Relaxed structures: Ta

Shear strain was applied to pure Ta between [001] and [110]. The strain is the decrease of the right angle between them, in hundredths of a radian. Only the atoms relaxed in the strained cells.

Ta (Im-3m), relaxed in BEEF-vdW (VASP):
{"group": "Im-3m", "cell": {"a": 3.323}, "sites": [["Ta", "2a", 0, 0, 0]]}

Ta (Im-3m), relaxed in r2SCAN+rVV10 (VASP):
{"group": "Im-3m", "cell": {"a": 3.302}, "sites": [["Ta", "2a", 0, 0, 0]]}

Ta (Im-3m), relaxed in vdW-DF2 (SIESTA):
{"group": "Im-3m", "cell": {"a": 3.367}, "sites": [["Ta", "2a", 0, 0, 0]]}

Ta (Im-3m), +1.12% shear strain between [001] and [110], relaxed in r2SCAN (our DFT code):
{"group": "C2/m", "cell": {"a": 3.305, "b": 4.673, "c": 2.847, "beta": 124.84}, "sites": [["Ta", "2a", 0, 0, 0]]}

Ta (Im-3m), +1.12% shear strain between [001] and [110], relaxed in PBEsol (ABINIT):
{"group": "C2/m", "cell": {"a": 3.281, "b": 4.639, "c": 2.826, "beta": 124.84}, "sites": [["Ta", "2a", 0, 0, 0]]}

Ta (Im-3m), +1.12% shear strain between [001] and [110], relaxed in BEEF-vdW (VASP):
{"group": "C2/m", "cell": {"a": 3.323, "b": 4.7, "c": 2.863, "beta": 124.84}, "sites": [["Ta", "2a", 0, 0, 0]]}

Ta (Im-3m), +1.12% shear strain between [001] and [110], relaxed in LDA (GPAW):
{"group": "C2/m", "cell": {"a": 3.25, "b": 4.597, "c": 2.8, "beta": 124.84}, "sites": [["Ta", "2a", 0, 0, 0]]}

Ta (Im-3m), +1.12% shear strain between [001] and [110], relaxed in r2SCAN+rVV10 (VASP):
{"group": "C2/m", "cell": {"a": 3.302, "b": 4.669, "c": 2.844, "beta": 124.84}, "sites": [["Ta", "2a", 0, 0, 0]]}

Ta (Im-3m), +1.12% shear strain between [001] and [110], relaxed in vdW-DF2 (SIESTA):
{"group": "C2/m", "cell": {"a": 3.367, "b": 4.761, "c": 2.9, "beta": 124.84}, "sites": [["Ta", "2a", 0, 0, 0]]}

Ta (Im-3m), +2.25% shear strain between [001] and [110], relaxed in r2SCAN (our DFT code):
{"group": "C2/m", "cell": {"a": 3.305, "b": 4.673, "c": 2.831, "beta": 124.4}, "sites": [["Ta", "2a", 0, 0, 0]]}

Ta (Im-3m), +2.25% shear strain between [001] and [110], relaxed in PBEsol (ABINIT):
{"group": "C2/m", "cell": {"a": 3.281, "b": 4.639, "c": 2.811, "beta": 124.4}, "sites": [["Ta", "2a", 0, 0, 0]]}

Ta (Im-3m), +2.25% shear strain between [001] and [110], relaxed in BEEF-vdW (VASP):
{"group": "C2/m", "cell": {"a": 3.324, "b": 4.7, "c": 2.848, "beta": 124.4}, "sites": [["Ta", "2a", 0, 0, 0]]}

Ta (Im-3m), +2.25% shear strain between [001] and [110], relaxed in LDA (GPAW):
{"group": "C2/m", "cell": {"a": 3.251, "b": 4.597, "c": 2.785, "beta": 124.4}, "sites": [["Ta", "2a", 0, 0, 0]]}

Ta (Im-3m), +2.25% shear strain between [001] and [110], relaxed in r2SCAN+rVV10 (VASP):
{"group": "C2/m", "cell": {"a": 3.302, "b": 4.669, "c": 2.829, "beta": 124.4}, "sites": [["Ta", "2a", 0, 0, 0]]}

Ta (Im-3m), +2.25% shear strain between [001] and [110], relaxed in vdW-DF2 (SIESTA):
{"group": "C2/m", "cell": {"a": 3.367, "b": 4.761, "c": 2.885, "beta": 124.4}, "sites": [["Ta", "2a", 0, 0, 0]]}

Ta (Im-3m), +3.38% shear strain between [001] and [110], relaxed in r2SCAN (our DFT code):
{"group": "C2/m", "cell": {"a": 3.305, "b": 4.673, "c": 2.816, "beta": 123.97}, "sites": [["Ta", "2a", 0, 0, 0]]}

Ta (Im-3m), +3.38% shear strain between [001] and [110], relaxed in PBEsol (ABINIT):
{"group": "C2/m", "cell": {"a": 3.281, "b": 4.639, "c": 2.796, "beta": 123.97}, "sites": [["Ta", "2a", 0, 0, 0]]}

Ta (Im-3m), +3.38% shear strain between [001] and [110], relaxed in BEEF-vdW (VASP):
{"group": "C2/m", "cell": {"a": 3.324, "b": 4.7, "c": 2.832, "beta": 123.97}, "sites": [["Ta", "2a", 0, 0, 0]]}

Ta (Im-3m), +3.38% shear strain between [001] and [110], relaxed in LDA (GPAW):
{"group": "C2/m", "cell": {"a": 3.251, "b": 4.597, "c": 2.77, "beta": 123.97}, "sites": [["Ta", "2a", 0, 0, 0]]}

Ta (Im-3m), +3.38% shear strain between [001] and [110], relaxed in r2SCAN+rVV10 (VASP):
{"group": "C2/m", "cell": {"a": 3.302, "b": 4.669, "c": 2.814, "beta": 123.97}, "sites": [["Ta", "2a", 0, 0, 0]]}

Ta (Im-3m), +3.38% shear strain between [001] and [110], relaxed in vdW-DF2 (SIESTA):
{"group": "C2/m", "cell": {"a": 3.367, "b": 4.761, "c": 2.869, "beta": 123.97}, "sites": [["Ta", "2a", 0, 0, 0]]}
